Relaxed structures from a DFT study of interstitial N in YOF (R-3m)

They can include metastable forms and reference structures, such as a clean host or a free molecule. Learned potentials proposed many of the starting structures, and made any amorphous part.

A periodic cell (F22NO22Y22, charge -3), relaxed in r2SCAN:
67
Lattice="7.5924 -6.5752 0 -7.5924 -2.1917 6.2998 -1.8981 -7.6711 -6.2998" pbc="T T T"
F 1.928 -12.015 -5.555
F 0.007 -8.904 -5.49
Y 3.828 -13.13 -4.476
Y -1.877 -9.874 -4.518
Y 1.893 -9.867 -4.503
O 2.01 -14.193 -4.009
O -1.883 -7.675 -3.969
O 1.921 -7.669 -3.982
O 0.018 -10.975 -3.939
O 3.781 -10.924 -3.902
O -5.544 -9.944 -2.262
O 0.019 -13.013 -2.242
O 5.708 -9.884 -2.223
O -1.873 -9.846 -2.246
O 1.899 -9.835 -2.225
O 0.011 -6.563 -2.176
O -3.737 -6.546 -2.209
Y -3.738 -10.994 -1.676
Y 3.793 -10.978 -1.652
Y 0.015 -10.928 -1.661
Y 5.673 -7.691 -1.665
Y -1.889 -7.65 -1.687
Y 1.885 -7.644 -1.71
Y 0.041 -4.385 -1.68
Y -5.863 -7.789 -1.612
F -5.691 -12.033 -0.604
F -1.854 -12.024 -0.602
F 1.906 -12.023 -0.607
N -7.579 -8.776 -0.575
F -3.771 -8.792 -0.613
F -0.009 -8.762 -0.617
F 3.805 -8.784 -0.633
F -1.88 -5.464 -0.591
F 1.942 -5.488 -0.589
F 0.013 -2.179 -0.635
F 1.913 -7.699 0.623
F -3.78 -10.986 0.741
F -1.9 -7.689 0.73
F 5.71 -7.717 0.734
F -3.772 -4.382 0.744
F 0.047 -4.358 0.715
F -2.013 -14.152 0.794
F -0.003 -10.94 0.756
F -5.543 -7.604 0.793
Y -7.581 -8.768 1.603
Y -1.886 -12.049 1.804
Y -3.768 -8.761 1.785
Y 0.073 -8.738 1.84
Y 3.759 -8.737 1.845
Y -5.673 -5.506 1.83
Y -1.891 -5.464 1.821
Y 1.917 -5.548 1.849
O 1.915 -9.974 2.308
O -1.913 -9.877 2.337
O -7.591 -6.571 2.334
O -0.071 -6.519 2.284
O -1.855 -3.296 2.33
O -3.742 -6.577 2.381
F 1.915 -7.673 3.061
O -0.124 -8.84 4.034
O -3.8 -8.765 4.064
O -5.669 -5.546 4.082
O -1.893 -5.47 4.103
Y -3.761 -6.55 4.647
Y 0.197 -6.686 4.681
Y -5.68 -3.082 4.681
F -1.899 -7.709 5.703

A periodic cell (F44NO44Y44, charge -3), relaxed in r2SCAN:
133
Lattice="-1.8981 -1.0959 12.5995 -11.3886 2.1917 -6.2998 3.7962 -10.9587 -6.2998" pbc="T T T"
O -7.611 -8.78 -10.341
O -7.604 -4.381 -8.588
O -5.689 -7.67 -8.546
Y -7.568 -8.754 -8.074
Y -3.809 -8.76 -8.051
Y -5.706 -5.5 -8.051
F -1.878 -9.882 -6.993
F -7.611 -6.55 -6.999
F -3.775 -6.564 -6.988
F -9.493 -3.291 -6.967
F -7.59 -8.773 -5.759
F -5.692 -5.448 -5.65
F -3.755 -8.78 -5.646
F -0.002 -8.764 -5.606
F -9.505 -5.45 -5.62
F -1.887 -5.468 -5.611
F -7.596 -2.18 -5.629
F -9.487 0.93 -5.544
Y -1.904 -9.868 -4.572
Y 1.895 -9.859 -4.567
Y -3.783 -6.569 -4.551
Y -9.48 -3.301 -4.553
Y -5.703 -3.302 -4.582
Y -7.593 -0.005 -4.574
Y -5.752 -9.829 -4.537
Y -7.592 -6.65 -4.532
Y -0.01 -6.574 -4.535
O -5.596 -7.616 -4.088
O -1.886 -7.682 -4.001
O 1.855 -7.657 -3.962
O -7.591 -4.355 -4.041
O -3.803 -4.372 -4.016
O -9.483 -1.135 -3.972
O -5.69 -1.108 -4.022
F -7.592 -8.77 -3.317
O -5.556 -9.939 -2.339
O -1.876 -9.865 -2.294
O 1.896 -9.862 -2.29
O -3.758 -6.556 -2.275
O -0.02 -6.563 -2.259
O -7.589 -6.426 -2.332
O -9.491 -3.293 -2.273
O -5.686 -3.28 -2.306
O -1.911 -3.31 -2.292
O -11.381 -0.004 -2.291
O -7.582 -0.002 -2.301
O -3.808 -0.01 -2.303
Y -5.69 -1.098 -1.752
Y -9.303 -7.783 -1.68
Y -5.878 -7.783 -1.684
Y -1.928 -7.666 -1.722
Y 1.886 -7.663 -1.712
Y -7.585 -4.361 -1.737
Y -3.809 -4.417 -1.736
Y 0.01 -4.36 -1.723
Y -9.484 -1.101 -1.724
Y -1.925 -1.122 -1.742
F -3.773 -8.794 -0.666
F -0.006 -8.772 -0.677
F -9.475 -5.458 -0.658
F -5.698 -5.449 -0.665
F -7.567 -2.173 -0.693
F -3.815 -2.214 -0.679
F -0.03 -2.2 -0.665
F -9.463 1.068 -0.704
N -7.589 -8.771 -0.64
F -1.894 -5.464 -0.642
F -0.032 -10.979 0.661
F -1.908 -7.656 0.697
F -7.586 -4.357 0.693
F -3.787 -4.387 0.705
F 0.008 -4.384 0.702
F -9.454 -1.121 0.669
F -5.668 -1.11 0.672
F -1.926 -1.129 0.698
F -9.639 -7.593 0.754
F -5.549 -7.589 0.758
Y -7.591 -8.77 1.533
Y -3.794 -8.767 1.741
Y -9.499 -5.485 1.741
Y -5.692 -5.487 1.734
Y -7.594 -2.185 1.728
Y -3.792 -2.199 1.74
Y 0.012 -2.2 1.733
Y -0.014 -8.761 1.763
Y -1.888 -5.48 1.762
Y -11.39 -2.212 1.758
O 1.799 -9.812 2.22
O -11.387 -0.115 2.214
O -5.674 -9.874 2.274
O -1.905 -9.878 2.296
O -7.597 -6.557 2.275
O -3.76 -6.556 2.338
O 0.001 -6.561 2.309
O -9.479 -3.293 2.289
O -5.687 -3.288 2.29
O -1.896 -3.297 2.308
O -7.553 -0.018 2.254
O -3.798 -0.012 2.293
O -3.791 -8.768 4.017
O -0.037 -8.751 4.037
O -5.697 -5.488 4.008
O -1.881 -5.478 4.044
O -11.392 -2.236 4.025
O -7.584 -2.206 3.994
O -3.795 -2.204 4.006
Y -1.871 -9.867 4.568
Y -3.787 -6.579 4.576
Y 0.019 -6.609 4.585
Y -9.51 -3.268 4.562
Y -5.701 -3.301 4.555
Y -1.888 -3.288 4.583
Y -7.563 -0.015 4.553
Y -3.786 -0.005 4.571
Y -11.385 0.21 4.612
F -0.031 -10.998 5.637
F -1.919 -7.673 5.643
F -7.598 -4.373 5.593
F -3.814 -4.392 5.602
F 0.011 -4.383 5.626
F -9.458 -1.097 5.619
F -5.681 -1.126 5.6
F -1.916 -1.112 5.592
F -0.015 -6.598 6.993
F -5.711 -3.305 6.956
F -1.931 -3.315 6.961
F -7.564 -0.019 6.985
Y -3.801 -4.38 8.037
Y -5.685 -1.106 8.025
Y -1.836 -1.064 8.069
O -1.916 -5.486 8.6
O -3.829 -2.219 8.556
O -2.034 -1.178 10.267

A periodic cell (F44NO44Y44, charge -1), relaxed in r2SCAN:
133
Lattice="-1.8981 -1.0959 12.5995 -11.3886 2.1917 -6.2998 3.7962 -10.9587 -6.2998" pbc="T T T"
O -7.595 -8.771 -10.313
O -5.698 -7.671 -8.603
O -7.596 -4.38 -8.603
Y -5.698 -5.476 -8.062
Y -7.599 -8.767 -8.033
Y -3.799 -8.772 -8.034
F -1.884 -9.882 -7.005
F -7.618 -6.586 -6.998
F -3.782 -6.58 -6.995
F -9.486 -3.283 -6.99
F -5.71 -5.362 -5.801
F -7.648 -8.791 -5.645
F -3.75 -8.788 -5.649
F 0.007 -8.774 -5.626
F -9.524 -5.47 -5.626
F -1.872 -5.47 -5.631
F -7.603 -2.19 -5.624
F -9.491 1.082 -5.608
Y -1.9 -9.86 -4.575
Y 1.891 -9.872 -4.57
Y 0.008 -6.573 -4.568
Y -7.653 -6.542 -4.569
Y -3.743 -6.544 -4.57
Y -5.7 -3.35 -4.566
Y -9.514 -3.275 -4.563
Y -7.59 -0.018 -4.566
Y -5.701 -9.823 -4.547
O -1.853 -7.685 -4.016
O 1.9 -7.677 -4.017
N -5.698 -7.638 -4.034
O -7.657 -4.341 -4.018
O -3.742 -4.343 -4.024
O -9.494 -1.089 -3.997
O -5.703 -1.128 -4.014
O -5.698 -6.256 -3.534
O -5.699 -9.881 -2.279
O -1.892 -9.883 -2.3
O 1.891 -9.869 -2.305
O 0.028 -6.572 -2.292
O -9.516 -3.282 -2.281
O -5.699 -3.32 -2.298
O -1.885 -3.29 -2.286
O -11.395 0 -2.29
O -7.592 -0.008 -2.291
O -3.804 -0.02 -2.304
O -7.763 -6.593 -2.201
O -3.635 -6.593 -2.199
Y -7.614 -4.421 -1.756
Y -3.785 -4.423 -1.759
Y -9.543 -7.694 -1.721
Y -1.853 -7.692 -1.723
Y 1.907 -7.675 -1.741
Y -5.698 -7.625 -1.734
Y 0.005 -4.382 -1.733
Y -9.494 -1.097 -1.727
Y -5.698 -1.127 -1.75
Y -1.907 -1.114 -1.738
F -7.599 -8.791 -0.673
F -3.8 -8.795 -0.671
F 0.019 -8.791 -0.683
F -5.698 -5.487 -0.678
F -7.6 -2.196 -0.695
F -3.803 -2.206 -0.691
F 0.004 -2.194 -0.678
F -9.495 1.108 -0.69
F -9.564 -5.458 -0.65
F -1.834 -5.459 -0.644
F -0.024 -10.976 0.671
F -9.509 -7.685 0.684
F -5.696 -7.677 0.694
F -1.899 -7.684 0.688
F -7.601 -4.383 0.673
F -3.797 -4.393 0.679
F 0.014 -4.367 0.7
F -9.496 -1.076 0.686
F -5.7 -1.102 0.677
F -1.901 -1.108 0.682
Y -7.594 -8.773 1.722
Y -3.806 -8.777 1.724
Y -0.021 -8.776 1.737
Y -9.496 -5.474 1.719
Y -5.698 -5.481 1.72
Y -1.904 -5.481 1.729
Y -11.389 -2.179 1.735
Y -7.601 -2.181 1.719
Y -3.8 -2.2 1.72
Y -0.003 -2.191 1.736
O -5.698 -9.874 2.287
O -1.915 -9.882 2.283
O 1.842 -9.88 2.284
O -7.6 -6.575 2.257
O -3.798 -6.581 2.284
O -0.018 -6.578 2.294
O -9.495 -3.282 2.28
O -5.703 -3.289 2.276
O -1.901 -3.291 2.289
O -11.391 0.008 2.29
O -7.6 0.013 2.279
O -3.799 -0.012 2.278
O -3.802 -8.772 4
O -0.038 -8.77 4.007
O -5.697 -5.48 3.993
O -1.909 -5.478 4.008
O -11.386 -2.185 4.005
O -7.597 -2.172 3.979
O -3.807 -2.2 3.992
Y -1.918 -9.879 4.558
Y -3.803 -6.58 4.556
Y -0.014 -6.579 4.568
Y -9.487 -3.279 4.558
Y -5.708 -3.284 4.553
Y -1.907 -3.287 4.559
Y -11.386 0.01 4.565
Y -7.603 0.011 4.556
Y -3.8 -0.014 4.555
F -0.033 -10.985 5.617
F -1.908 -7.679 5.609
F -3.801 -4.38 5.603
F -0.011 -4.378 5.616
F -7.596 -4.312 5.56
F -9.491 -1.105 5.616
F -5.704 -1.105 5.601
F -1.924 -1.108 5.595
F -0.026 -6.559 6.995
F -5.697 -3.288 6.967
F -1.896 -3.281 6.977
F -7.598 -0.023 6.988
Y -3.783 -4.373 8.028
Y -5.708 -1.121 8.026
Y -1.905 -1.091 8.032
O -1.892 -5.472 8.596
O -3.802 -2.195 8.586
O -1.913 -1.118 10.307

A periodic cell (F44NO44Y44, charge +1), relaxed in r2SCAN:
133
Lattice="-1.8981 -1.0959 12.5995 -11.3886 2.1917 -6.2998 3.7962 -10.9587 -6.2998" pbc="T T T"
O -7.593 -8.768 -10.314
O -5.689 -7.677 -8.585
O -7.595 -4.388 -8.583
Y -7.581 -8.77 -8.041
Y -3.797 -8.788 -8.041
Y -5.691 -5.485 -8.02
F -1.897 -9.881 -6.987
F -3.8 -6.595 -6.969
F -9.508 -3.285 -7.004
F -7.541 -6.546 -6.949
F -9.547 1.061 -5.657
F -7.568 -8.755 -5.623
F -3.787 -8.766 -5.6
F -0.003 -8.762 -5.618
F -9.498 -5.482 -5.63
F -1.934 -5.447 -5.613
F -7.603 -2.201 -5.612
F -5.568 -5.416 -5.501
Y -5.689 -9.878 -4.564
Y -1.887 -9.876 -4.565
Y 1.901 -9.856 -4.56
Y -7.585 -6.571 -4.558
Y -0.002 -6.574 -4.574
Y -9.517 -3.293 -4.573
Y -5.768 -3.25 -4.555
Y -7.601 -0.005 -4.57
Y -3.779 -6.642 -4.546
O -5.682 -7.686 -4.009
O -1.899 -7.673 -4.004
O 1.888 -7.664 -4.01
O -7.622 -4.386 -4.029
O -9.497 -1.099 -4.02
O -5.702 -1.11 -4.014
O -3.666 -4.293 -3.888
N -3.304 -3.055 -3.15
O -2.049 -3.353 -2.422
O -5.699 -9.88 -2.289
O -1.898 -9.86 -2.291
O 1.918 -9.851 -2.283
O -7.593 -6.582 -2.291
O -3.829 -6.583 -2.28
O -0.004 -6.574 -2.3
O -5.805 -3.351 -2.266
O -9.516 -3.291 -2.302
O -11.377 0.005 -2.315
O -7.58 -0.022 -2.293
O -3.794 -0.004 -2.297
Y 0.04 -4.432 -1.753
Y -1.9 -1.012 -1.754
Y -9.493 -7.659 -1.733
Y -5.717 -7.708 -1.728
Y -1.903 -7.676 -1.728
Y 1.901 -7.677 -1.733
Y -7.662 -4.399 -1.724
Y -9.488 -1.102 -1.746
Y -5.685 -1.135 -1.742
Y -3.955 -4.461 -1.522
F -0.132 -2.267 -0.804
F -7.592 -8.774 -0.677
F -3.802 -8.777 -0.687
F -0.009 -8.754 -0.696
F -9.518 -5.487 -0.678
F -1.915 -5.437 -0.695
F -7.613 -2.196 -0.673
F -9.48 1.084 -0.686
F -5.756 -5.525 -0.628
F -3.779 -2.224 -0.634
F 0.01 -10.938 0.67
F -9.496 -7.67 0.685
F -5.7 -7.691 0.698
F -1.912 -7.664 0.673
F -7.612 -4.393 0.698
F -3.829 -4.414 0.746
F 0 -4.388 0.664
F -9.491 -1.098 0.686
F -5.691 -1.104 0.683
F -1.887 -1.075 0.669
Y -7.601 -8.771 1.737
Y -3.806 -8.789 1.729
Y -0.006 -8.771 1.729
Y -9.495 -5.484 1.745
Y -1.899 -5.495 1.741
Y -11.356 -2.191 1.728
Y -7.592 -2.197 1.732
Y -3.797 -2.176 1.748
Y -0.008 -2.193 1.717
Y -5.723 -5.502 1.778
O -5.715 -9.885 2.28
O -1.901 -9.88 2.28
O 1.907 -9.838 2.29
O -7.606 -6.588 2.314
O -3.806 -6.594 2.296
O -0.014 -6.583 2.283
O -9.489 -3.292 2.294
O -5.698 -3.292 2.289
O -1.9 -3.289 2.267
O -11.383 -0.004 2.292
O -7.585 -0.005 2.29
O -3.787 0.006 2.293
O -3.807 -8.783 4.002
O -0.016 -8.769 4.006
O -5.698 -5.483 4.031
O -1.902 -5.482 3.998
O -11.391 -2.205 4.011
O -7.593 -2.195 4.01
O -3.79 -2.182 4.009
Y -5.703 -3.277 4.55
Y -1.872 -3.274 4.519
Y -1.913 -9.864 4.556
Y -3.802 -6.597 4.552
Y -0.017 -6.578 4.561
Y -9.484 -3.289 4.563
Y -11.391 -0.008 4.556
Y -7.59 -0.008 4.568
Y -3.788 0.01 4.569
F -3.761 -4.371 5.55
F -0.008 -10.955 5.602
F -1.922 -7.667 5.618
F -7.613 -4.391 5.63
F 0.007 -4.388 5.601
F -9.496 -1.104 5.616
F -5.686 -1.096 5.615
F -1.882 -1.082 5.601
F -5.679 -3.316 6.93
F -1.835 -3.255 6.927
F -0.01 -6.573 6.985
F -7.59 -0.019 6.986
Y -3.66 -4.282 7.818
Y -5.675 -1.123 8.031
Y -1.849 -1.044 8.02
O -1.888 -5.455 8.58
O -3.692 -2.125 8.558
O -1.886 -1.073 10.323

A periodic cell (F44NO44Y44, charge +3), relaxed in r2SCAN:
133
Lattice="-1.8981 -1.0959 12.5995 -11.3886 2.1917 -6.2998 3.7962 -10.9587 -6.2998" pbc="T T T"
O -7.585 -8.759 -10.335
O -5.685 -7.679 -8.575
O -7.581 -4.387 -8.536
Y -7.566 -8.77 -8.069
Y -3.79 -8.774 -8.016
Y -5.667 -5.487 -8.026
F -1.876 -9.852 -6.989
F -7.581 -6.567 -6.963
F -3.781 -6.585 -6.982
F -9.497 -3.423 -6.896
F -7.688 -8.815 -5.681
F 0.071 -8.782 -5.656
F -3.826 -8.784 -5.607
F -5.666 -5.493 -5.604
F -1.866 -5.501 -5.622
F -7.58 -2.182 -5.6
F -9.471 1.07 -5.627
F -9.499 -5.797 -5.398
Y -1.912 -9.869 -4.587
Y -3.778 -6.605 -4.574
Y 0.015 -6.591 -4.56
Y -7.454 -6.49 -4.613
Y -9.484 -3.256 -4.56
Y -5.664 -3.258 -4.562
Y 1.882 -9.875 -4.528
Y -7.58 -0.003 -4.534
O -5.715 -7.692 -4.006
O -1.887 -7.687 -4.032
O 1.898 -7.671 -3.963
O -7.56 -4.365 -4.032
O -3.799 -4.417 -4.012
O -9.489 -1.093 -4.008
O -5.672 -1.078 -3.993
O -9.205 -8.089 -3.802
N -8.52 -8.903 -3.053
O -5.701 -9.906 -2.285
O -1.901 -9.868 -2.31
O 1.898 -9.884 -2.276
O -3.824 -6.612 -2.306
O -0.009 -6.581 -2.288
O -7.695 -6.523 -2.285
O -9.488 -3.289 -2.314
O -5.693 -3.269 -2.286
O -1.935 -3.315 -2.275
O -11.398 -0.01 -2.328
O -7.596 -0.003 -2.276
O -3.784 0.003 -2.282
Y -1.915 -7.68 -1.765
Y -5.719 -7.695 -1.731
Y 1.891 -7.695 -1.726
Y -3.83 -4.431 -1.737
Y -0.013 -4.416 -1.73
Y -7.574 -4.31 -1.726
Y -2.025 -1.182 -1.695
Y -9.507 -1.088 -1.733
Y -5.717 -1.085 -1.719
Y -9.527 -7.349 -1.353
F -0.009 -1.992 -0.842
F -3.821 -8.778 -0.697
F -0.027 -8.756 -0.687
F -5.733 -5.507 -0.722
F -1.916 -5.503 -0.696
F -7.619 -2.177 -0.67
F -3.808 -2.188 -0.701
F -9.514 1.078 -0.672
F -7.676 -8.745 -0.619
F -9.53 -5.332 -0.576
F 0.008 -4.285 0.612
F -5.718 -7.685 0.673
F -1.93 -7.684 0.674
F -7.588 -4.37 0.699
F -3.837 -4.382 0.653
F -9.552 -1.1 0.733
F -5.702 -1.096 0.682
F -1.921 -1.089 0.663
F 0.193 -10.876 0.76
F -9.519 -7.593 0.808
Y -3.839 -8.768 1.726
Y -0.155 -8.675 1.67
Y -5.709 -5.477 1.73
Y -1.947 -5.46 1.676
Y -3.829 -2.195 1.724
Y 0 -2.18 1.72
Y -9.504 1.072 1.733
Y -7.57 -8.767 1.769
Y -9.479 -5.444 1.841
Y -11.368 -2.277 1.756
Y -7.587 -2.19 1.756
O -0.034 -6.528 2.227
O -1.913 -3.288 2.231
O -5.7 -9.87 2.306
O -1.902 -9.857 2.289
O -7.592 -6.574 2.312
O -3.811 -6.583 2.266
O -9.473 -3.284 2.345
O -5.704 -3.291 2.295
O -11.518 -0.04 2.309
O -7.609 0.005 2.291
O -3.809 0.004 2.283
O 0.118 -8.751 3.928
O -3.784 -8.783 4.004
O -5.692 -5.49 3.999
O -1.915 -5.489 3.957
O -7.562 -2.186 4.047
O -3.81 -2.205 3.977
O -11.35 -2.243 4.067
Y -3.803 -6.587 4.543
Y -0.026 -6.504 4.523
Y -1.916 -3.333 4.454
Y -3.819 0.001 4.517
Y -1.901 -9.854 4.557
Y -9.435 -3.317 4.624
Y -5.676 -3.306 4.566
Y -7.557 -0.002 4.574
Y -11.242 -0.124 4.651
F -1.934 -1.181 5.475
F 0.145 -10.984 5.56
F -1.828 -7.689 5.56
F -7.551 -4.393 5.65
F -3.814 -4.413 5.594
F 0.01 -4.404 5.582
F -9.453 -1.111 5.639
F -5.599 -1.056 5.678
F -1.905 -3.445 6.871
F -0.023 -6.564 7.026
F -5.647 -3.266 7.031
F -7.572 -0.007 6.996
Y -1.954 -1.416 7.626
Y -3.818 -4.471 8.038
Y -5.702 -1.091 8.048
O -1.902 -5.484 8.619
O -3.706 -2.215 8.622
O -1.739 -0.876 10.242

A periodic cell (F44NO44Y44, charge -2, atomic moments summing to 0.7 μB), relaxed in r2SCAN:
133
Lattice="-1.8981 -1.0959 12.5995 -11.3886 2.1917 -6.2998 3.7962 -10.9587 -6.2998" pbc="T T T"
O -7.597 -8.763 -10.325
O -5.689 -7.662 -8.555
O -7.602 -4.384 -8.584
Y -7.577 -8.756 -8.055
Y -3.801 -8.763 -8.038
Y -5.704 -5.485 -8.027
F -1.885 -9.878 -6.991
F -7.606 -6.558 -6.977
F -3.778 -6.567 -6.981
F -9.491 -3.288 -6.971
F -7.589 -8.773 -5.727
F -3.766 -8.78 -5.636
F 0.001 -8.766 -5.609
F -9.502 -5.459 -5.612
F -5.694 -5.463 -5.632
F -1.886 -5.473 -5.612
F -7.595 -2.208 -5.611
F -9.485 1.052 -5.603
Y -1.9 -9.872 -4.569
Y 1.896 -9.853 -4.562
Y -3.775 -6.57 -4.559
Y -9.477 -3.306 -4.553
Y -5.707 -3.313 -4.568
Y -7.594 0.005 -4.583
Y -5.735 -9.842 -4.546
Y -7.593 -6.666 -4.501
Y -0.007 -6.578 -4.538
O -5.592 -7.624 -4.057
O -1.888 -7.682 -3.999
O 1.862 -7.658 -3.963
O -7.593 -4.407 -4.005
O -3.801 -4.385 -4.005
O -9.483 -1.105 -4.005
O -5.7 -1.109 -4.022
F -7.591 -8.79 -3.263
O -5.553 -9.948 -2.333
O -1.877 -9.869 -2.29
O 1.899 -9.862 -2.286
O -3.778 -6.581 -2.268
O -0.016 -6.567 -2.26
O -9.486 -3.284 -2.285
O -5.691 -3.289 -2.3
O -1.909 -3.313 -2.29
O -11.377 0.003 -2.295
O -7.585 0.001 -2.302
O -3.811 -0.012 -2.299
O -7.59 -6.5 -2.238
Y -9.412 -7.778 -1.726
Y -5.771 -7.779 -1.729
Y -1.915 -7.672 -1.722
Y 1.89 -7.666 -1.707
Y -7.588 -4.38 -1.718
Y -3.808 -4.417 -1.73
Y 0.009 -4.366 -1.723
Y -9.483 -1.095 -1.733
Y -5.697 -1.103 -1.75
Y -1.935 -1.133 -1.74
F -3.781 -8.793 -0.67
F -0.006 -8.772 -0.674
F -9.493 -5.452 -0.664
F -5.681 -5.454 -0.665
F -1.897 -5.472 -0.653
F -7.572 -2.184 -0.692
F -3.813 -2.219 -0.679
F -0.011 -2.199 -0.675
F -9.468 1.08 -0.699
N -7.591 -8.785 -0.617
F -0.022 -10.977 0.668
F -1.911 -7.658 0.695
F -9.619 -7.594 0.748
F -7.584 -4.373 0.696
F -3.781 -4.387 0.709
F 0.009 -4.387 0.7
F -9.457 -1.116 0.665
F -5.668 -1.11 0.672
F -1.913 -1.115 0.693
F -5.568 -7.593 0.753
Y -3.796 -8.761 1.744
Y -0.022 -8.76 1.75
Y -7.589 -8.74 1.659
Y -9.501 -5.486 1.742
Y -5.683 -5.484 1.738
Y -11.391 -2.227 1.74
Y -7.59 -2.191 1.727
Y -3.789 -2.197 1.74
Y 0.015 -2.185 1.722
Y -1.886 -5.473 1.757
O 1.796 -9.817 2.247
O -11.388 -0.121 2.215
O -5.687 -9.861 2.288
O -1.907 -9.875 2.297
O -7.595 -6.559 2.29
O -3.761 -6.557 2.335
O 0.001 -6.569 2.309
O -9.482 -3.296 2.289
O -5.684 -3.289 2.291
O -1.886 -3.287 2.301
O -7.554 -0.022 2.256
O -3.793 -0.009 2.294
O -3.792 -8.768 4.018
O -0.018 -8.77 4.037
O -5.695 -5.489 4.013
O -1.879 -5.475 4.037
O -11.39 -2.215 4.017
O -7.584 -2.213 3.998
O -3.792 -2.203 4.008
Y -11.388 0.146 4.513
Y -1.884 -9.87 4.569
Y -3.784 -6.576 4.577
Y 0.018 -6.601 4.58
Y -9.507 -3.273 4.563
Y -5.695 -3.304 4.56
Y -1.885 -3.285 4.577
Y -7.553 -0.03 4.557
Y -3.785 -0.007 4.571
F -0.02 -10.989 5.628
F -1.911 -7.675 5.632
F -7.6 -4.382 5.603
F -3.809 -4.392 5.605
F 0.014 -4.386 5.618
F -9.474 -1.11 5.618
F -5.68 -1.128 5.609
F -1.906 -1.108 5.599
F -0.016 -6.598 6.993
F -5.716 -3.314 6.967
F -1.926 -3.312 6.963
F -7.577 -0.013 6.986
Y -3.801 -4.384 8.035
Y -5.691 -1.109 8.028
Y -1.855 -1.075 8.057
O -1.912 -5.49 8.6
O -3.829 -2.22 8.556
O -2.039 -1.182 10.268

A periodic cell (F44NO44Y44, atomic moments summing to 0.7 μB), relaxed in r2SCAN:
133
Lattice="-1.8981 -1.0959 12.5995 -11.3886 2.1917 -6.2998 3.7962 -10.9587 -6.2998" pbc="T T T"
O -7.598 -8.76 -10.313
O -5.7 -7.659 -8.589
O -7.592 -4.37 -8.603
Y -5.697 -5.458 -8.062
Y -7.605 -8.759 -8.038
Y -3.797 -8.764 -8.037
F -1.891 -9.873 -7.001
F -7.627 -6.575 -6.983
F -3.773 -6.571 -6.98
F -9.484 -3.271 -6.994
F -5.706 -5.331 -5.812
F -7.631 -8.778 -5.642
F -3.765 -8.775 -5.644
F 0.003 -8.766 -5.622
F -9.543 -5.459 -5.63
F -1.854 -5.458 -5.631
F -7.603 -2.164 -5.63
F -9.49 1.096 -5.612
Y -1.899 -9.862 -4.578
Y 1.891 -9.864 -4.571
Y 0.033 -6.564 -4.57
Y -7.748 -6.519 -4.592
Y -3.647 -6.522 -4.592
Y -9.518 -3.255 -4.573
Y -5.699 -3.321 -4.582
Y -7.591 0.001 -4.571
N -5.697 -7.623 -4.099
O -1.843 -7.671 -4.012
O 1.908 -7.67 -4.02
O -3.738 -4.353 -4.023
O -7.658 -4.35 -4.024
O -9.498 -1.077 -4.009
O -5.703 -1.112 -4.017
O -5.697 -6.333 -3.691
O -1.906 -9.865 -2.305
O 1.89 -9.858 -2.304
O -5.697 -9.779 -2.337
O 0.023 -6.562 -2.294
O -9.511 -3.276 -2.292
O -5.698 -3.319 -2.313
O -1.888 -3.277 -2.29
O -11.393 0.011 -2.295
O -7.594 0.004 -2.298
O -3.804 -0.01 -2.301
O -7.694 -6.609 -2.223
O -3.701 -6.611 -2.22
Y -7.615 -4.398 -1.755
Y -3.781 -4.4 -1.754
Y -5.7 -1.116 -1.753
Y -9.533 -7.679 -1.718
Y -1.861 -7.679 -1.72
Y 1.904 -7.661 -1.749
Y 0.009 -4.367 -1.736
Y -9.495 -1.093 -1.746
Y -1.903 -1.099 -1.738
Y -5.697 -7.632 -1.621
F -7.585 -8.782 -0.658
F -3.807 -8.786 -0.657
F 0.005 -8.779 -0.687
F -9.534 -5.459 -0.673
F -5.698 -5.48 -0.687
F -1.859 -5.46 -0.669
F -7.596 -2.194 -0.705
F -3.806 -2.2 -0.697
F 0.01 -2.172 -0.689
F -9.494 1.105 -0.689
F -0.021 -10.963 0.676
F -9.503 -7.676 0.679
F -5.693 -7.663 0.687
F -1.906 -7.672 0.686
F -7.594 -4.377 0.669
F -3.801 -4.384 0.676
F 0.003 -4.358 0.687
F -9.491 -1.084 0.674
F -5.701 -1.095 0.676
F -1.903 -1.096 0.679
Y -7.604 -8.768 1.738
Y -3.799 -8.77 1.741
Y -0.044 -8.763 1.737
Y -9.486 -5.47 1.719
Y -5.696 -5.462 1.733
Y -1.906 -5.468 1.726
Y -11.394 -2.188 1.729
Y -7.589 -2.19 1.718
Y -3.799 -2.188 1.722
Y -0.007 -2.179 1.728
Y -9.495 1.052 1.693
O -5.701 -9.854 2.288
O -1.917 -9.87 2.291
O 1.835 -9.863 2.286
O -7.592 -6.57 2.256
O -3.802 -6.571 2.284
O -0.02 -6.566 2.289
O -9.491 -3.277 2.277
O -5.698 -3.282 2.281
O -1.903 -3.28 2.286
O -11.378 0.003 2.281
O -7.61 0.008 2.27
O -3.802 0.002 2.279
O -3.804 -8.763 4.007
O -0.031 -8.762 4.008
O -5.694 -5.467 4
O -1.909 -5.467 4.003
O -11.386 -2.167 4.001
O -7.596 -2.15 3.975
O -3.8 -2.182 3.994
Y -7.599 0.027 4.548
Y -1.914 -9.868 4.565
Y -3.796 -6.565 4.551
Y -0.015 -6.568 4.562
Y -9.486 -3.265 4.552
Y -5.704 -3.264 4.556
Y -1.905 -3.277 4.558
Y -11.389 0.025 4.554
Y -3.804 0.001 4.557
F -0.022 -10.972 5.613
F -1.904 -7.669 5.609
F -3.8 -4.368 5.604
F -0.008 -4.372 5.611
F -7.595 -4.276 5.554
F -5.712 -1.085 5.601
F -1.919 -1.09 5.599
F -9.489 -1.048 5.585
F -0.01 -6.56 6.987
F -5.693 -3.278 6.976
F -1.893 -3.27 6.978
F -7.602 -0.007 6.989
Y -3.776 -4.352 8.027
Y -5.709 -1.105 8.026
Y -1.905 -1.09 8.027
O -1.889 -5.467 8.592
O -3.798 -2.178 8.587
O -1.898 -1.096 10.3
